Crystal record: Mg3SSeTe (Cm)

Mg3SSeTe was modelled from Cd3SSeTe (Cm; itself made from CdS by substitution) by replacing Cd by Mg.

Our DFT code relaxed the cell in r2SCAN, with our DFT code's soft PAW datasets, plane waves to 500 eV, Gaussian smearing of 0.02 eV. A copy was also relaxed with the hybrid HSE06 (our DFT code), PBEsol (our DFT code) and the hybrid HISS+SOC (our DFT code).

Computing times, on virtual CPUs of a shared AMD EPYC server
Method | k-points | One run
r2SCAN (our DFT code) | 6×5×6 | 66 s on 1 CPU
PBEsol (our DFT code) | 6×5×6 | 38 s on 1 CPU
r2SCAN+D4 (VASP) | 6×5×6 | not given
mBEEF (VASP) | 6×5×6 | not given
HSE06 (our DFT code) | 4×3×4 | 63 s on 1 CPU
HISS+SOC (our DFT code) | 4×3×4 | 2.8 min on 6 CPUs
One run is the wall time to compute the 6-atom cell from scratch, at fixed geometry with those k-points, plus any analysis of its bands, orbitals and charges, which differs between methods. Semilocal runs correct the energies, forces and stresses of HSE06 (our DFT code) and HISS+SOC (our DFT code) for a coarse k-mesh, and a single run's time leaves them out.

The formation energy's elemental references include the S8 molecule. HISS is a doubly range-separated hybrid on PBE, with exact exchange only at middle range. The HSE06 k-mesh is coarse, which can put its gap about 0.1 eV off.

Band gap (eV): r2SCAN gives 2.62, HSE06 gives 2.86, PBEsol gives 1.89, HISS+SOC gives 3.22
Formation energy (eV/atom): r2SCAN gives −1.373, HSE06 gives −1.319, PBEsol gives −1.134
Volume per atom (Å³): r2SCAN gives 27.22, HSE06 gives 27.23, PBEsol gives 26.98, HISS+SOC gives 27.04
Mean static permittivity: PBEsol gives 7.6
Bulk modulus (GPa): PBEsol gives 46
Harmonic-mean electron mass (m_e): r2SCAN gives 0.230, HSE06 gives 0.217, PBEsol gives 0.198, HISS+SOC gives 0.229
Harmonic-mean hole mass (m_e): r2SCAN gives 0.70, HSE06 gives 0.66, PBEsol gives 0.68

In r2SCAN the gap is indirect; the valence edge is mainly Te p; the conduction edge is mainly Mg s.

At 0 K, r2SCAN finds no imaginary vibration at the zone centre.

data_Mg3SSeTe
_symmetry_space_group_name_H-M 'Cm'
_symmetry_Int_Tables_number 8
_cell_length_a 14.134
_cell_length_b 4.261
_cell_length_c 5.986
_cell_angle_alpha 90
_cell_angle_beta 115.06
_cell_angle_gamma 90
loop_
_atom_site_label
_atom_site_fract_x
_atom_site_fract_y
_atom_site_fract_z
S1 0.1694 0 0.9166
Se1 0.8296 0 0.5795
Mg1 0.0053 0 0.968
Mg2 0.3182 0 0.3251
Mg3 0.6765 0 0.7055
Te1 0.501 0 0.2553